Relaxed structures: TaNi2

A uniaxial stress strained TaNi2 along [110]. Positive strain is tensile. The atoms and the rest of the lattice relaxed, so that the only stress is the imposed one.

TaNi2 (I4/mmm), relaxed in rev-vdW-DF2 (VASP):
{"group": "I4/mmm", "cell": {"a": 3.157, "c": 7.838}, "sites": [["Ni", "4e", 0, 0, 0.3337], ["Ta", "2a", 0, 0, 0]]}

TaNi2 (I4/mmm), -1% uniaxial strain along [110], relaxed in PBEsol (our DFT code):
{"group": "Fmmm", "cell": {"a": 4.389, "b": 4.441, "c": 7.821}, "sites": [["Ni", "8i", 0, 0, 0.3333], ["Ta", "4a", 0, 0, 0]]}

TaNi2 (I4/mmm), +1% uniaxial strain along [110], relaxed in PBEsol (our DFT code):
{"group": "Fmmm", "cell": {"a": 4.427, "b": 4.478, "c": 7.772}, "sites": [["Ni", "8i", 0, 0, 0.3336], ["Ta", "4a", 0, 0, 0]]}

TaNi2 (I4/mmm), +2% uniaxial strain along [110], relaxed in PBEsol (our DFT code):
{"group": "Fmmm", "cell": {"a": 4.42, "b": 4.523, "c": 7.751}, "sites": [["Ni", "8i", 0, 0, 0.3338], ["Ta", "4a", 0, 0, 0]]}

TaNi2 (I4/mmm), +2% uniaxial strain along [110], relaxed in rev-vdW-DF2 (VASP):
{"group": "Fmmm", "cell": {"a": 4.451, "b": 4.554, "c": 7.793}, "sites": [["Ni", "8i", 0, 0, 0.334], ["Ta", "4a", 0, 0, 0]]}

TaNi2 (I4/mmm), +2% uniaxial strain along [110], other dimensions held, relaxed in PBEsol (our DFT code):
{"group": "Fmmm", "cell": {"a": 4.434, "b": 4.523, "c": 7.795}, "sites": [["Ni", "8i", 0, 0, 0.334], ["Ta", "4a", 0, 0, 0]]}
